Na4P3Br3 (Imm2)

Na4P3Br3 was derived from K4P3Br3 (Cm; itself made from K2Se3 by substitution) by replacing K by Na.

Structure relaxed by PBE in the program VASP. Also run on that structure: the hybrid HSE06@PBE (GPAW) and r2SCAN+rVV10 (VASP).

Computing times, on virtual CPUs of a shared server
Method | k-points | One run
PBE (VASP) | 4×4×3 | not given
r2SCAN+rVV10 (VASP) | 4×4×3 | not given
HSE06@PBE (GPAW) | 2×2×2 | 1.8 min on 2 CPUs
One run is the wall time to compute the 10-atom cell from scratch, at fixed geometry with those k-points, plus any analysis of its bands, orbitals and charges, which differs between methods.

An atom moved by 1.4 Å as the cell relaxed, so its bonds may not be those that it was built with. The cell's proportions changed by 68% as it relaxed. A machine-learned potential finds that this structure, once disturbed, distorts and gains at least 36 meV per atom. The formation energy's elemental references include the Br2 molecule and orthorhombic P. In PBE, the conduction edge lies off the points of symmetry and was only roughly located, which at times puts the electron mass 10% or more off.

Band gap (eV): PBE gives 1.73, HSE06@PBE gives 2.43, r2SCAN+rVV10 gives 1.97
Formation energy (eV/atom): PBE gives −0.791
Volume per atom (Å³): PBE gives 39.45
Harmonic-mean electron mass (m_e): PBE gives 0.975

In PBE the gap is nearly direct; the valence edge is mainly P p; the conduction edge is mainly P p. The machine-learned potential MACE-MPA-0 has no result, as it relaxes the crystal to another structure.

data_Na4P3Br3
_symmetry_space_group_name_H-M 'Imm2'
_symmetry_Int_Tables_number 44
_cell_length_a 7.744
_cell_length_b 8.172
_cell_length_c 12.47
_cell_angle_alpha 90
_cell_angle_beta 90
_cell_angle_gamma 90
loop_
_atom_site_label
_atom_site_fract_x
_atom_site_fract_y
_atom_site_fract_z
P1 0 0 0.8872
P2 0.2519 0 0.9006
Na1 0 0.2555 0.0728
Na2 0 0.1971 0.4251
Br1 0 0 0.2313
Br2 0.2446 0 0.5423